Relaxed structures: Hf2ZrFe4Ge4

In Hf2ZrFe4Ge4, every Zr atom was replaced by Ti, Nb or Ta. Each began in the structure of Hf2ZrFe4Ge4, and the atoms and the lattice relaxed within its symmetry.

Hf2ZrFe4Ge4 (Immm), spin-polarized, relaxed in r2SCAN (doubtful):
{"group": "Immm", "cell": {"a": 3.81, "b": 6.835, "c": 13.09}, "sites": [["Fe", "8l", 0, 0.1975, 0.1762], ["Ge", "4g", 0, 0.3047, 0], ["Ge", "4j", 0, 0.5, 0.2806], ["Hf", "4i", 0, 0, 0.3743], ["Zr", "2b", 0, 0.5, 0.5]]}

Hf2TiFe4Ge4 (Immm), spin-polarized, relaxed in r2SCAN (doubtful):
{"group": "Immm", "cell": {"a": 3.934, "b": 6.612, "c": 12.779}, "sites": [["Fe", "8l", 0, 0.1901, 0.1789], ["Ge", "4g", 0, 0.2941, 0], ["Ge", "4j", 0, 0.5, 0.2852], ["Hf", "4i", 0, 0, 0.3731], ["Ti", "2b", 0, 0.5, 0.5]]}

Hf2NbFe4Ge4 (Immm), spin-polarized, relaxed in r2SCAN (doubtful):
{"group": "Immm", "cell": {"a": 3.95, "b": 6.563, "c": 12.757}, "sites": [["Fe", "8l", 0, 0.1895, 0.179], ["Ge", "4g", 0, 0.2949, 0], ["Ge", "4j", 0, 0.5, 0.2857], ["Hf", "4i", 0, 0, 0.3718], ["Nb", "2b", 0, 0.5, 0.5]]}

Hf2TaFe4Ge4 (Immm), spin-polarized, relaxed in r2SCAN (doubtful):
{"group": "Immm", "cell": {"a": 3.946, "b": 6.536, "c": 12.773}, "sites": [["Fe", "8l", 0, 0.1881, 0.177], ["Ge", "4g", 0, 0.2942, 0], ["Ge", "4j", 0, 0.5, 0.2848], ["Hf", "4i", 0, 0, 0.3715], ["Ta", "2b", 0, 0.5, 0.5]]}
